Orthorhombic HfTaGeO6 from first principles

This crystal was modelled from HfZrTiO6 (Imm2; itself made from HfO2 by substitution) by replacing Zr by Ta, then replacing Ti by Ge.

We optimised the atoms and lattice with plane-wave r2SCAN in VASP, keeping the symmetry. For comparison we relaxed it with the machine-learned potential SevenNet-0.

Computing times, on virtual CPUs of a shared Intel Xeon server
Method | k-points | One run
r2SCAN (VASP) | 9×9×9 | 2.2 min on 6 CPUs
SevenNet-0 | n/a | under 1 s on 1 CPU
One run is the wall time to compute the 9-atom cell from scratch, at fixed geometry with those k-points, plus any analysis of its bands, orbitals and charges, which differs between methods.

A machine-learned potential finds that this structure, once disturbed, distorts and gains at least 197 meV per atom. The density of states is a broadened average over interpolated bands, and can be 20% or more from the value at the Fermi level itself.

Property | Method and value
Formation energy (eV/atom) | r2SCAN gives −2.638, SevenNet-0 gives −2.438
Volume per atom (Å³) | r2SCAN gives 10.22, SevenNet-0 gives 10.88
Density of states at E_F (states/eV per atom) | r2SCAN gives 0.09

It has no band gap in r2SCAN, and the states at the Fermi level are mainly O p, Ge s and Ta d.

At 0 K, SevenNet-0 finds it unstable, with imaginary vibration at the zone centre (down to 156i cm⁻¹).

The crystal is orthorhombic (Imm2). Its primitive cell in POSCAR format:
HfTaGeO6
1.0
-3.5176 0 0
0 4.9876 0
1.7588 -2.4938 -5.2451
O Ge Ta Hf
6 1 1 1
Direct
0.4952 0.7403 0.9904
0.4952 0.2501 0.9904
0.1676 0.4143 0.3351
0.1676 0.9208 0.3351
0.8329 0.0926 0.6657
0.8329 0.5731 0.6657
0.0047 0.0047 0.0094
0.339 0.339 0.6781
0.665 0.665 0.3301